Relaxed structures: TaFeIrAl

In TaFeIrAl, one Al atom in 8 was replaced by Zn or Sn. All runs used one cell of 32 atoms, in which the atoms and the lattice relaxed.

TaFeIrAl (I-4m2), spin-polarized, relaxed in PBEsol:
{"group": "I-4m2", "cell": {"a": 4.288, "c": 6.079}, "sites": [["Al", "2b", 0, 0, 0.5], ["Fe", "2c", 0, 0.5, 0.25], ["Ir", "2d", 0, 0.5, 0.75], ["Ta", "2a", 0, 0, 0]]}

Zn substituting for Al in TaFeIrAl (I-4m2), 1 in 8, spin-polarized, relaxed in PBEsol:
{"group": "I-4m2", "cell": {"a": 8.565, "c": 12.152}, "sites": [["Al", "2a", 0, 0, 0], ["Al", "4f", 0, 0.5, 0.0002], ["Al", "8h", 0.2498, 0.2502, 0.25], ["Fe", "8i", 0, 0.2482, 0.8759], ["Fe", "8i", 0, 0.2519, 0.3739], ["Ir", "8i", 0, 0.2495, 0.1246], ["Ir", "8i", 0, 0.2526, 0.6263], ["Ta", "2c", 0, 0.5, 0.25], ["Ta", "2d", 0, 0.5, 0.75], ["Ta", "4e", 0, 0, 0.2515], ["Ta", "8g", 0.2484, 0.2484, 0.5], ["Zn", "2b", 0, 0, 0.5]]}

Zn substituting for Al in TaFeIrAl (I-4m2), 1 in 8, spin-polarized, relaxed in r2SCAN:
{"group": "I-4m2", "cell": {"a": 8.614, "c": 12.274}, "sites": [["Al", "2b", 0, 0, 0.5], ["Al", "4f", 0, 0.5, 0.5001], ["Al", "8h", 0.2498, 0.2502, 0.75], ["Fe", "8i", 0, 0.2481, 0.3759], ["Fe", "8i", 0, 0.2513, 0.8743], ["Ir", "8i", 0, 0.2497, 0.6248], ["Ir", "8i", 0, 0.2529, 0.1264], ["Ta", "2c", 0, 0.5, 0.25], ["Ta", "2d", 0, 0.5, 0.75], ["Ta", "4e", 0, 0, 0.2487], ["Ta", "8g", 0.2486, 0.2486, 0], ["Zn", "2a", 0, 0, 0]]}

Sn substituting for Al in TaFeIrAl (I-4m2), 1 in 8, spin-polarized, relaxed in PBEsol:
{"group": "I-4m2", "cell": {"a": 8.617, "c": 12.221}, "sites": [["Al", "2a", 0, 0, 0], ["Al", "4f", 0, 0.5, 0.0006], ["Al", "8h", 0.2493, 0.2507, 0.25], ["Fe", "8i", 0, 0.2475, 0.8765], ["Fe", "8i", 0, 0.2537, 0.3728], ["Ir", "8i", 0, 0.2495, 0.1246], ["Ir", "8i", 0, 0.2563, 0.6284], ["Sn", "2b", 0, 0, 0.5], ["Ta", "2c", 0, 0.5, 0.25], ["Ta", "2d", 0, 0.5, 0.75], ["Ta", "4e", 0, 0, 0.248], ["Ta", "8g", 0.2484, 0.2484, 0]]}

Sn substituting for Al in TaFeIrAl (I-4m2), 1 in 8, spin-polarized, relaxed in r2SCAN:
{"group": "I-4m2", "cell": {"a": 8.665, "c": 12.341}, "sites": [["Al", "2b", 0, 0, 0.5], ["Al", "4f", 0, 0.5, 0.5003], ["Al", "8h", 0.2496, 0.2504, 0.75], ["Fe", "8i", 0, 0.2478, 0.3763], ["Fe", "8i", 0, 0.2537, 0.8729], ["Ir", "8i", 0, 0.2495, 0.6247], ["Ir", "8i", 0, 0.2559, 0.1281], ["Sn", "2a", 0, 0, 0], ["Ta", "2c", 0, 0.5, 0.25], ["Ta", "2d", 0, 0.5, 0.75], ["Ta", "4e", 0, 0, 0.252], ["Ta", "8g", 0.2481, 0.2481, 0.5]]}
